Relaxed structures: MgNi2SbO6

In MgNi2SbO6, one Ni atom in 8 (site 2 of 2) was replaced by Cu, Pd or Cd. All runs used one cell of 40 atoms, in which the atoms and the lattice relaxed.

MgNi2SbO6 (R3), spin-polarized, relaxed in r2SCAN:
{"group": "R3", "cell": {"a": 5.064, "c": 13.784}, "sites": [["Mg", "3a", 0, 0, 0.0003], ["Ni", "3a", 0, 0, 0.2023], ["Ni", "3a", 0, 0, 0.7064], ["O", "9b", 0.0013, 0.3078, 0.1086], ["O", "9b", 0.0427, 0.6825, 0.2713], ["Sb", "3a", 0, 0, 0.5074]]}

MgNi2SbO6 (R3), spin-polarized, relaxed in PBEsol:
{"group": "R3", "cell": {"a": 5.062, "c": 13.716}, "sites": [["Mg", "3a", 0, 0, 0.9999], ["Ni", "3a", 0, 0, 0.2941], ["Ni", "3a", 0, 0, 0.7968], ["O", "9b", 0.0048, 0.308, 0.8917], ["O", "9b", 0.0182, 0.7107, 0.3947], ["Sb", "3a", 0, 0, 0.4938]]}

Cu substituting for Ni (site 2 of 2) in MgNi2SbO6 (R3), 1 in 8, spin-polarized, relaxed in r2SCAN (doubtful):
{"group": "R3", "cell": {"a": 10.135, "c": 13.797}, "sites": [["Cu", "3a", 0, 0, 0.2936], ["Mg", "3a", 0, 0, 0.9997], ["Mg", "9b", 0, 0.5009, 0.9998], ["Ni", "3a", 0, 0, 0.7973], ["Ni", "9b", 0, 0.4993, 0.7981], ["Ni", "9b", 0.1667, 0.8333, 0.6264], ["O", "9b", 0.0003, 0.3476, 0.8905], ["O", "9b", 0.0008, 0.847, 0.8912], ["O", "9b", 0.0106, 0.8314, 0.2261], ["O", "9b", 0.0218, 0.679, 0.7293], ["O", "9b", 0.0218, 0.1807, 0.7283], ["O", "9b", 0.1523, 0.0064, 0.3953], ["O", "9b", 0.1583, 0.4794, 0.7292], ["O", "9b", 0.1678, 0.6813, 0.2244], ["Sb", "3a", 0, 0, 0.4922], ["Sb", "9b", 0.1667, 0.8331, 0.8259]]}

Cu substituting for Ni (site 2 of 2) in MgNi2SbO6 (R3), 1 in 8, spin-polarized, relaxed in PBEsol:
{"group": "R3", "cell": {"a": 10.125, "c": 13.757}, "sites": [["Cu", "3a", 0, 0, 0.2898], ["Mg", "3a", 0, 0, 0.0003], ["Mg", "9b", 0.0018, 0.5, 0.0007], ["Ni", "3a", 0, 0, 0.7966], ["Ni", "9b", 0.0005, 0.5005, 0.2938], ["Ni", "9b", 0.1668, 0.833, 0.1324], ["O", "9b", 0.0146, 0.3349, 0.2252], ["O", "9b", 0.0167, 0.8328, 0.223], ["O", "9b", 0.0209, 0.6783, 0.7282], ["O", "9b", 0.0225, 0.1797, 0.7277], ["O", "9b", 0.154, 0.1509, 0.8916], ["O", "9b", 0.1569, 0.4782, 0.729], ["O", "9b", 0.1592, 0.0145, 0.3961], ["O", "9b", 0.1655, 0.6801, 0.225], ["Sb", "3a", 0, 0, 0.4914], ["Sb", "9b", 0.0009, 0.5011, 0.4932]]}

Pd substituting for Ni (site 2 of 2) in MgNi2SbO6 (R3), 1 in 8, spin-polarized, relaxed in r2SCAN:
{"group": "R3", "cell": {"a": 10.19, "c": 13.858}, "sites": [["Mg", "3a", 0, 0, 0.9991], ["Mg", "9b", 0.1676, 0.8282, 0.3319], ["Ni", "3a", 0, 0, 0.7976], ["Ni", "9b", 0.0005, 0.5, 0.7952], ["Ni", "9b", 0.1673, 0.3357, 0.626], ["O", "9b", 0.0005, 0.1473, 0.3962], ["O", "9b", 0.0021, 0.3477, 0.8908], ["O", "9b", 0.0027, 0.8479, 0.891], ["O", "9b", 0.0097, 0.8295, 0.2267], ["O", "9b", 0.0203, 0.1799, 0.7281], ["O", "9b", 0.0215, 0.6816, 0.7295], ["O", "9b", 0.1613, 0.4799, 0.7291], ["O", "9b", 0.1672, 0.68, 0.2252], ["Pd", "3a", 0, 0, 0.2979], ["Sb", "3a", 0, 0, 0.4999], ["Sb", "9b", 0.0017, 0.4994, 0.4908]]}

Pd substituting for Ni (site 2 of 2) in MgNi2SbO6 (R3), 1 in 8, spin-polarized, relaxed in PBEsol:
{"group": "R3", "cell": {"a": 10.177, "c": 13.814}, "sites": [["Mg", "3a", 0, 0, 0.9992], ["Mg", "9b", 0.168, 0.8298, 0.3324], ["Ni", "3a", 0, 0, 0.797], ["Ni", "9b", 0.1663, 0.3334, 0.1286], ["Ni", "9b", 0.1672, 0.3353, 0.6265], ["O", "9b", 0.0137, 0.3334, 0.2248], ["O", "9b", 0.0141, 0.8314, 0.225], ["O", "9b", 0.0215, 0.179, 0.7275], ["O", "9b", 0.0215, 0.6801, 0.7285], ["O", "9b", 0.1508, 0.0036, 0.3971], ["O", "9b", 0.153, 0.1519, 0.8912], ["O", "9b", 0.1595, 0.479, 0.7286], ["O", "9b", 0.1643, 0.6793, 0.2257], ["Pd", "3a", 0, 0, 0.297], ["Sb", "3a", 0, 0, 0.5002], ["Sb", "9b", 0.0021, 0.5003, 0.4917]]}

Cd substituting for Ni (site 2 of 2) in MgNi2SbO6 (R3), 1 in 8, spin-polarized, relaxed in r2SCAN:
{"group": "R3", "cell": {"a": 10.208, "c": 13.938}, "sites": [["Cd", "3a", 0, 0, 0.2729], ["Mg", "3a", 0, 0, 0], ["Mg", "9b", 0.1666, 0.337, 0.3344], ["Ni", "3a", 0, 0, 0.7975], ["Ni", "9b", 0.1666, 0.8325, 0.6249], ["Ni", "9b", 0.1672, 0.8302, 0.1339], ["O", "9b", 0.0048, 0.3252, 0.2288], ["O", "9b", 0.0176, 0.813, 0.2211], ["O", "9b", 0.0199, 0.6838, 0.7275], ["O", "9b", 0.0207, 0.1791, 0.7273], ["O", "9b", 0.1517, 0.1514, 0.8914], ["O", "9b", 0.1588, 0.4829, 0.7358], ["O", "9b", 0.1619, 0.0108, 0.4012], ["O", "9b", 0.1717, 0.6829, 0.2228], ["Sb", "3a", 0, 0, 0.4894], ["Sb", "9b", 0.0071, 0.5039, 0.4897]]}

Cd substituting for Ni (site 2 of 2) in MgNi2SbO6 (R3), 1 in 8, spin-polarized, relaxed in PBEsol:
{"group": "R3", "cell": {"a": 10.208, "c": 13.861}, "sites": [["Cd", "3a", 0, 0, 0.2753], ["Mg", "3a", 0, 0, 0.0004], ["Mg", "9b", 0.1675, 0.3367, 0.3345], ["Ni", "3a", 0, 0, 0.7973], ["Ni", "9b", 0.1666, 0.833, 0.6262], ["Ni", "9b", 0.167, 0.8302, 0.1328], ["O", "9b", 0.0024, 0.3458, 0.8943], ["O", "9b", 0.017, 0.8141, 0.2219], ["O", "9b", 0.0216, 0.1774, 0.7272], ["O", "9b", 0.0217, 0.682, 0.7264], ["O", "9b", 0.1523, 0.1487, 0.8912], ["O", "9b", 0.1578, 0.4796, 0.7326], ["O", "9b", 0.1611, 0.0095, 0.4008], ["O", "9b", 0.1678, 0.6796, 0.225], ["Sb", "3a", 0, 0, 0.4908], ["Sb", "9b", 0.0064, 0.5032, 0.491]]}
